Zn4SSeTe2 (Amm2)

The starting structure is that of ZnTe (F-43m), with 1/4 of the Te replaced by S and 1/4 of the Te replaced by Se in one ordered arrangement.

Method
PBE: plane-wave DFT (VASP), gave the structure
PET-OMat-S: machine-learned potential, relaxed for itself
r2SCAN: meta-GGA DFT (GPAW), relaxed for itself

Computing times, on virtual CPUs of a shared server
Method | k-points | One run
PBE (VASP) | 7×4×4 | not given
r2SCAN (GPAW) | 7×4×4 | 13 min on 8 CPUs
PET-OMat-S | n/a | under 1 s on 1 CPU
One run is the wall time to compute the 8-atom cell from scratch, at fixed geometry with those k-points, plus any analysis of its bands, orbitals and charges, which differs between methods.

The formation energy's elemental references include the S8 molecule.

Structure
data_Zn4SSeTe2
_symmetry_space_group_name_H-M 'Amm2'
_symmetry_Int_Tables_number 38
_cell_length_a 4.173
_cell_length_b 8.349
_cell_length_c 11.749
_cell_angle_alpha 90
_cell_angle_beta 90
_cell_angle_gamma 90
loop_
_atom_site_label
_atom_site_fract_x
_atom_site_fract_y
_atom_site_fract_z
S1 0.5 0 0.374
Zn1 0 0 0.2642
Zn2 0.5 0.2408 0.4879
Zn3 0 0 0.7597
Se1 0.5 0 0.8764
Te1 0 0.2499 0.1249

Stability
At 0 K, PBE finds no imaginary vibration at the zone centre, though local-orbital PBE in the program CP2K finds it unstable, with imaginary vibration at the zone centre (down to 148i cm⁻¹).

Properties
Property | PBE | PET-OMat-S | r2SCAN
Formation energy (eV/atom) | −0.565 | −0.577 | −0.704
Bulk modulus (GPa) | 51 | 51 | n/a
Shear modulus (GPa) | 25 | 25 | n/a